Relaxed structures: MgFeF6

In MgFeF6, every F atom was replaced by Cl or Br. Each began in the structure of MgFeF6, and the atoms and the lattice relaxed within its symmetry.

MgFeF6 (R-3), spin-polarized, relaxed in r2SCAN (VASP):
{"group": "R-3", "cell": {"a": 4.979, "c": 13.217}, "sites": [["F", "18f", 0.0147, 0.3878, 0.2472], ["Fe", "3b", 0, 0, 0.5], ["Mg", "3a", 0, 0, 0]]}

MgFeF6 (R-3), spin-polarized, relaxed in PBEsol (GPAW):
{"group": "R-3", "cell": {"a": 5.106, "c": 13.26}, "sites": [["F", "18f", 0.0151, 0.6133, 0.2472], ["Fe", "3b", 0, 0, 0.5], ["Mg", "3a", 0, 0, 0]]}

MgFeCl6 (R-3), spin-polarized, relaxed in PBEsol (GPAW) (doubtful):
{"group": "R-3", "cell": {"a": 5.911, "c": 15.973}, "sites": [["Cl", "18f", 0.0101, 0.3162, 0.4204], ["Fe", "3b", 0, 0, 0.5], ["Mg", "3a", 0, 0, 0]]}
